NdCo8As2 (C2/m)

The starting structure is that of DyPt8P2 (C2/m), with Dy replaced by Nd, Pt replaced by Co, and P replaced by As.

VASP relaxed the atoms and the lattice in PBE, with PBE PAW potentials (Co, As, Nd_3), a 520 eV cutoff, Gaussian smearing of 0.1 eV and 7×7×7 k-points along the computed cell's own vectors. The spins are collinear and spin–orbit coupling is left out, so no moment has an orbital part. An atom's moment is the part within a sphere round it, so the atoms' moments needn't add up to the cell's. In a test, such moments on V to Ni lay typically 0.2 to 0.4 μB from measured ordered moments. In a test, a search of spin orders like the one below ended with antiparallel spins for three in four known antiferromagnets, and with parallel ones for seven in eight ferromagnets.

Computing times, on virtual CPUs of a shared server
Method | k-points | Work | Runs | Total CPU time
PBE (VASP) | 7×7×7 | 1 cell of 11 atoms, relaxed | 7 | 13 h
A total includes any relaxation, mostly from another method's geometry, and further runs for band edges, spin states, other properties or references, whose cells and meshes can differ.

The 4f electrons of Nd are frozen in the core, as in Nd³⁺, so no computed moment includes theirs. By Hund's rules the free ion has 3.27 μB, from spin and orbit together, and a crystal's field can lower that. The PBE formation energy is against the pure elements, each relaxed by the same method, and has no fitted corrections. In a test on known compounds, such values lay typically 0.05 eV per atom from measured enthalpies, and over 0.18 in one case of ten. It doesn't show whether the crystal is stable against other compounds.

Property | Method and value
Net spin moment of the 11-atom cell, without the 4f electrons of Nd | PBE gives 9.73 μB
Formation energy | PBE gives −0.181 eV/atom
Volume | PBE gives 13.45 Å³ per atom

In PBE the state given has parallel spins, and no gap or one of under 0.1 eV. Its spins started with sizes of 2.5 μB on Co. The crystal was first relaxed from a start with parallel spins, and two other patterns of signs were then tried at that geometry. The first state is the one given. The nearest other had antiparallel spins that cancel, and lay within 1 meV per atom of Co of it, above or below. So small a difference leaves the true order open. The relaxation kept the symmetry of the atoms and their starting spins. Any distortions of under 0.02 Å were then averaged out.

The crystal is monoclinic (C2/m). Its 11-atom cell in JSON:
{"lattice_angstrom": [[0.0, -3.7799, 0.0], [-5.4598, 1.8899, 0.0307], [-0.2154, 1.8899, -7.1695]], "species": ["Co", "Co", "Co", "Co", "Co", "Co", "Co", "Co", "As", "As", "Nd"], "fractional": [[0.7358, 0.1065, 0.365], [0.1974, 0.5173, 0.8774], [0.8026, 0.4827, 0.1226], [0.8512, 0.8133, 0.889], [0.5372, 0.1746, 0.8997], [0.4628, 0.8254, 0.1003], [0.2642, 0.8935, 0.635], [0.1488, 0.1867, 0.111], [0.9196, 0.1524, 0.6867], [0.0804, 0.8476, 0.3133], [0.5, 0.5, 0.5]]}

Spin moments in μB, without the 4f electrons of Nd, in the same order of atoms:
PBE: 0.79 1.54 1.54 1.42 1.36 1.36 0.79 1.42 −0.03 −0.03 −0.11